Relaxed structures: CaBi2ZrO6

One point defect at a time was put into CaBi2ZrO6: O vacancy (4-fold site); Bi vacancy (site 1 of 2); Zr-on-Bi antisite (site 2 of 2). The perfect cell has 30 atoms. Its lattice was held, and the atoms relaxed.

CaBi2ZrO6 (R3), relaxed in r2SCAN+rVV10:
{"group": "R3", "cell": {"a": 5.908, "c": 14.699}, "sites": [["Bi", "3a", 0, 0, 0.2182], ["Bi", "3a", 0, 0, 0.7157], ["Ca", "3a", 0, 0, 0.9981], ["O", "9b", 0.0145, 0.4152, 0.7779], ["O", "9b", 0.024, 0.7476, 0.6072], ["Zr", "3a", 0, 0, 0.5025]]}

A neutral O vacancy (4-fold site) in CaBi2ZrO6 (R3), 30-atom cell, relaxed in HSE06:
29
Lattice="2.971 5.1459 0 -5.942 0 0 0 0 15.0824" pbc="T T T"
Ca -5.87 0.028 0.03
O 0.98 4.727 0.833
O 0.695 2.043 0.881
O -1.472 3.634 0.882
Bi -2.905 1.756 1.819
Zr 0.022 3.464 2.437
O -3.159 0.137 3.27
O -1.3 2.216 3.341
O -4.135 2.955 3.31
Bi -0.391 0.054 4.428
Ca -3.135 1.758 4.988
O -5.106 1.3 6.025
O -2.459 3.697 6.019
Bi -0.06 3.305 6.822
Zr -2.904 5.07 7.501
O 1.541 3.891 8.229
O -0.581 1.785 8.281
O -1.23 4.654 8.426
Bi -2.952 1.644 9.431
Ca 0.008 3.394 10.056
O -2.335 0.248 10.917
O -2.024 2.914 10.937
O -4.509 1.868 10.951
Bi -2.922 5.138 11.895
Zr -2.93 1.713 12.501
O -4.258 0.404 13.345
O -1.148 1.18 13.326
O -3.385 3.49 13.372
Bi 0.09 3.465 14.441

A neutral O vacancy (4-fold site) in CaBi2ZrO6 (R3), 30-atom cell, relaxed in PBEsol:
29
Lattice="2.9405 5.0931 0 -5.881 0 0 0 0 14.8022" pbc="T T T"
Ca -2.9 5.089 0.025
O 0.91 4.7 0.833
O 0.725 1.981 0.879
O -1.524 3.508 0.878
Bi -2.915 1.682 1.699
Zr -0.012 3.389 2.407
O -3.185 0.084 3.29
O -4.098 2.951 3.3
O -1.273 2.116 3.361
Bi -0.409 0.004 4.259
Ca -3.081 1.735 4.909
O -5.076 1.316 5.89
O -2.319 3.638 5.935
Bi -0.029 3.338 6.583
Zr -2.859 5.054 7.381
O 1.611 3.798 8.137
O -0.632 1.773 8.165
O -1.145 4.727 8.297
Bi -2.9 1.679 9.143
Ca 0.025 3.388 9.861
O -2.235 0.284 10.715
O -4.496 1.821 10.765
O -2.023 2.984 10.75
Bi -5.836 0.009 11.578
Zr -2.906 1.701 12.282
O -4.151 0.319 13.138
O -1.105 1.27 13.132
O -3.462 3.447 13.163
Bi 0.059 3.402 14.062

A neutral O vacancy (4-fold site) in CaBi2ZrO6 (R3), 30-atom cell, relaxed in r2SCAN:
29
Lattice="2.9654 5.1362 0 -5.9308 0 0 0 0 14.8843" pbc="T T T"
Ca -5.871 0.005 0.035
O 0.94 4.726 0.816
O 0.725 2.018 0.869
O -1.497 3.568 0.873
Bi -2.923 1.725 1.732
Zr 0.007 3.436 2.417
O -3.162 0.114 3.267
O -4.12 2.961 3.285
O -1.284 2.171 3.356
Bi -0.405 0.045 4.299
Ca -3.109 1.757 4.935
O -5.105 1.322 5.929
O -2.376 3.666 5.975
Bi -0.055 3.323 6.662
Zr -2.897 5.077 7.416
O -0.615 1.803 8.18
O 1.565 3.876 8.159
O -1.206 4.726 8.359
Bi -2.951 1.66 9.243
Ca 0.008 3.403 9.924
O -2.296 0.271 10.77
O -4.524 1.847 10.817
O -2.038 2.957 10.81
Bi -2.913 5.134 11.678
Zr -2.922 1.711 12.358
O -4.222 0.353 13.192
O -1.126 1.219 13.185
O -3.437 3.478 13.232
Bi 0.084 3.441 14.176

A neutral O vacancy (4-fold site) in CaBi2ZrO6 (R3), 30-atom cell, relaxed in r2SCAN+rVV10:
29
Lattice="2.9541 5.1166 0 -5.9082 0 0 0 0 14.699" pbc="T T T"
Ca -2.906 5.11 0.049
O 0.914 4.702 0.803
O 0.73 1.999 0.855
O -1.508 3.525 0.862
Bi -2.927 1.704 1.685
Zr 0.001 3.411 2.392
O -3.155 0.1 3.255
O -1.273 2.143 3.344
O -4.1 2.947 3.259
Bi -0.399 0.039 4.21
Ca -3.075 1.744 4.894
O -5.081 1.327 5.846
O -2.329 3.645 5.913
Bi -0.044 3.329 6.542
Zr -2.883 5.073 7.328
O -0.62 1.81 8.081
O 1.575 3.86 8.076
O -1.184 4.745 8.269
Bi -2.943 1.67 9.089
Ca 0.008 3.401 9.807
O -2.277 0.288 10.633
O -4.514 1.839 10.682
O -2.037 2.969 10.681
Bi -2.906 5.114 11.505
Zr -2.915 1.702 12.211
O -4.201 0.331 13.04
O -1.118 1.229 13.042
O -3.453 3.465 13.08
Bi 0.072 3.415 13.956

A neutral Bi vacancy (site 1 of 2) in CaBi2ZrO6 (R3), 30-atom cell, spin-polarized, relaxed in HSE06:
29
Lattice="2.971 5.1459 0 -5.942 0 0 0 0 15.0824" pbc="T T T"
O 0.53 1.956 0.825
O -1.542 3.709 0.825
O 1.012 4.627 0.825
Bi -2.971 1.715 1.777
Zr 0 3.431 2.409
O -3.387 0.088 3.246
O -1.354 2.169 3.246
O -4.172 2.889 3.246
Bi 0 0 4.43
Ca -2.971 1.715 5
O -1.542 0.202 5.93
O -4.996 1.235 5.93
O -2.375 3.71 5.93
Bi 0 3.431 6.907
Zr 0 0 7.505
O -0.449 1.799 8.354
O 1.637 3.858 8.354
O -1.188 4.635 8.354
Bi -2.971 1.715 9.398
Ca 0 3.431 10.179
O -2.491 0.336 10.968
O -4.406 1.989 10.968
O -2.016 2.821 10.968
Zr -2.971 1.715 12.542
O -3.686 0.027 13.539
O -1.152 1.941 13.539
O -4.076 3.178 13.539
Bi 0 3.431 14.457
Ca 0 0 14.735

A neutral Bi vacancy (site 1 of 2) in CaBi2ZrO6 (R3), 30-atom cell, spin-polarized, relaxed in PBEsol:
29
Lattice="2.9405 5.0931 0 -5.881 0 0 0 0 14.8022" pbc="T T T"
O 0.592 1.923 0.885
O -1.571 3.619 0.885
O 0.979 4.644 0.885
Bi -2.94 1.698 1.636
Zr 0 3.395 2.445
O -3.481 0.085 3.252
O -1.273 2.035 3.252
O -4.067 2.973 3.252
Bi 0 0 4.179
Ca -2.94 1.698 4.926
O -1.562 0.103 5.79
O -5.011 1.301 5.79
O -2.248 3.689 5.79
Bi 0 3.395 6.672
Zr 0 0 7.355
O -0.535 1.777 8.187
O 1.669 3.742 8.187
O -1.135 4.668 8.187
Bi -2.94 1.698 9.187
Ca 0 3.395 9.98
O -2.392 0.297 10.774
O -4.428 1.923 10.774
O -2.002 2.873 10.774
Zr -2.94 1.698 12.224
O -3.711 0.053 13.336
O -1.131 1.853 13.336
O -3.979 3.187 13.336
Bi 0 3.395 14.179
Ca 0 0 14.423

A neutral Bi vacancy (site 1 of 2) in CaBi2ZrO6 (R3), 30-atom cell, spin-polarized, relaxed in r2SCAN:
29
Lattice="2.9654 5.1362 0 -5.9308 0 0 0 0 14.8843" pbc="T T T"
O 0.559 1.942 0.848
O -1.563 3.681 0.848
O 1.004 4.649 0.848
Bi -2.965 1.712 1.705
Zr 0 3.424 2.431
O -3.432 0.09 3.248
O -1.327 2.119 3.248
O -4.137 2.927 3.248
Bi 0 0 4.303
Ca -2.965 1.712 4.96
O -1.552 0.167 5.851
O -5.01 1.261 5.851
O -2.334 3.708 5.851
Bi 0 3.424 6.753
Zr 0 0 7.429
O -0.495 1.801 8.254
O 1.653 3.807 8.254
O -1.158 4.664 8.254
Bi -2.965 1.712 9.214
Ca 0 3.424 10.05
O -2.418 0.33 10.807
O -4.436 1.929 10.807
O -2.042 2.877 10.807
Zr -2.965 1.712 12.328
O -3.716 0.035 13.366
O -1.138 1.9 13.366
O -4.042 3.201 13.366
Bi 0 3.424 14.258
Ca 0 0 14.508

A neutral Bi vacancy (site 1 of 2) in CaBi2ZrO6 (R3), 30-atom cell, spin-polarized, relaxed in r2SCAN+rVV10:
29
Lattice="2.9541 5.1166 0 -5.9082 0 0 0 0 14.699" pbc="T T T"
O 0.567 1.931 0.854
O -1.566 3.66 0.854
O 0.999 4.642 0.854
Bi -2.954 1.706 1.666
Zr 0 3.411 2.428
O -3.445 0.093 3.233
O -1.312 2.087 3.233
O -4.105 2.937 3.233
Bi 0 0 4.213
Ca -2.954 1.706 4.924
O -1.55 0.15 5.783
O -5.003 1.267 5.783
O -2.309 3.699 5.783
Bi 0 3.411 6.641
Zr 0 0 7.352
O -0.522 1.801 8.16
O 1.655 3.764 8.16
O -1.134 4.668 8.16
Bi -2.954 1.706 9.051
Ca 0 3.411 9.947
O -2.359 0.338 10.654
O -4.436 1.874 10.654
O -2.067 2.905 10.654
Zr -2.954 1.706 12.143
O -3.713 0.03 13.195
O -1.124 1.886 13.195
O -4.025 3.201 13.195
Bi 0 3.411 14.078
Ca 0 0 14.305

A neutral Zr-on-Bi antisite (site 2 of 2) in CaBi2ZrO6 (R3), 30-atom cell, spin-polarized, relaxed in HSE06:
30
Lattice="2.971 5.1459 0 -5.942 0 0 0 0 15.0824" pbc="T T T"
Ca 0 0 0.036
O 0.707 2.043 0.92
O -1.555 3.512 0.92
O 0.848 4.737 0.92
Bi -2.971 1.715 1.222
Zr 0 3.431 2.638
O -0.732 1.755 3.477
O 1.817 3.634 3.477
O -1.085 4.902 3.477
Zr 0 0 4.419
Ca -2.971 1.715 4.869
O -1.532 0.222 5.882
O -4.984 1.216 5.882
O -2.397 3.709 5.882
Bi 0 3.431 6.824
Zr 0 0 7.411
O -0.489 1.799 8.314
O 1.658 3.823 8.314
O -1.168 4.67 8.314
Bi -2.971 1.715 9.421
Ca 0 3.431 10.031
O -2.331 0.291 10.982
O -4.524 1.873 10.982
O -2.058 2.981 10.982
Bi 0 0 11.875
Zr -2.971 1.715 12.529
O -4.278 0.371 13.394
O -1.154 1.255 13.394
O -3.481 3.519 13.394
Bi 0 3.431 14.449

A neutral Zr-on-Bi antisite (site 2 of 2) in CaBi2ZrO6 (R3), 30-atom cell, spin-polarized, relaxed in PBEsol:
30
Lattice="2.9405 5.0931 0 -5.881 0 0 0 0 14.8022" pbc="T T T"
Ca 0 0 0.028
O 0.674 2 0.933
O -1.546 3.509 0.933
O 0.871 4.677 0.933
Bi -2.94 1.698 1.178
Zr 0 3.395 2.543
O -0.775 1.735 3.443
O 1.826 3.555 3.443
O -1.051 4.897 3.443
Zr 0 0 4.305
Ca -2.94 1.698 4.729
O -1.554 0.17 5.798
O -4.957 1.261 5.798
O -2.311 3.662 5.798
Bi 0 3.395 6.595
Zr 0 0 7.324
O -0.573 1.77 8.205
O 1.695 3.712 8.205
O -1.121 4.705 8.205
Bi -2.94 1.698 9.135
Ca 0 3.395 9.858
O -2.262 0.279 10.785
O -4.508 1.82 10.785
O -2.051 2.994 10.785
Bi 0 0 11.554
Zr -2.94 1.698 12.314
O -4.185 0.297 13.173
O -1.105 1.32 13.173
O -3.531 3.476 13.173
Bi 0 3.395 14.067

A neutral Zr-on-Bi antisite (site 2 of 2) in CaBi2ZrO6 (R3), 30-atom cell, spin-polarized, relaxed in r2SCAN:
30
Lattice="2.9654 5.1362 0 -5.9308 0 0 0 0 14.8843" pbc="T T T"
Ca 0 0 0.038
O 0.695 2.034 0.911
O -1.552 3.517 0.911
O 0.856 4.722 0.911
Bi -2.965 1.712 1.172
Zr 0 3.424 2.574
O -0.761 1.75 3.446
O 1.83 3.602 3.446
O -1.069 4.92 3.446
Zr 0 0 4.345
Ca -2.965 1.712 4.771
O -1.552 0.196 5.827
O -4.985 1.246 5.827
O -2.359 3.694 5.827
Bi 0 3.424 6.68
Zr 0 0 7.361
O -0.532 1.793 8.243
O 1.679 3.779 8.243
O -1.147 4.7 8.243
Bi -2.965 1.712 9.229
Ca 0 3.424 9.921
O -2.302 0.29 10.841
O -4.529 1.848 10.841
O -2.065 2.998 10.841
Bi 0 0 11.65
Zr -2.965 1.712 12.384
O -4.249 0.33 13.234
O -1.127 1.292 13.234
O -3.521 3.515 13.234
Bi 0 3.424 14.175

A neutral Zr-on-Bi antisite (site 2 of 2) in CaBi2ZrO6 (R3), 30-atom cell, spin-polarized, relaxed in r2SCAN+rVV10:
30
Lattice="2.9541 5.1166 0 -5.9082 0 0 0 0 14.699" pbc="T T T"
Ca 0 0 0.051
O 0.692 2.027 0.896
O -1.545 3.503 0.896
O 0.852 4.703 0.896
Bi -2.954 1.706 1.145
Zr 0 3.411 2.521
O -0.777 1.74 3.402
O 1.835 3.574 3.402
O -1.059 4.919 3.402
Zr 0 0 4.279
Ca -2.954 1.706 4.697
O -1.555 0.189 5.766
O -4.967 1.252 5.766
O -2.34 3.675 5.766
Bi 0 3.411 6.573
Zr 0 0 7.293
O -0.546 1.787 8.163
O 1.68 3.75 8.163
O -1.134 4.696 8.163
Bi -2.954 1.706 9.079
Ca 0 3.411 9.818
O -2.289 0.288 10.712
O -4.514 1.839 10.712
O -2.059 2.99 10.712
Bi 0 0 11.475
Zr -2.954 1.706 12.242
O -4.228 0.308 13.079
O -1.107 1.301 13.079
O -3.527 3.508 13.079
Bi 0 3.411 13.948
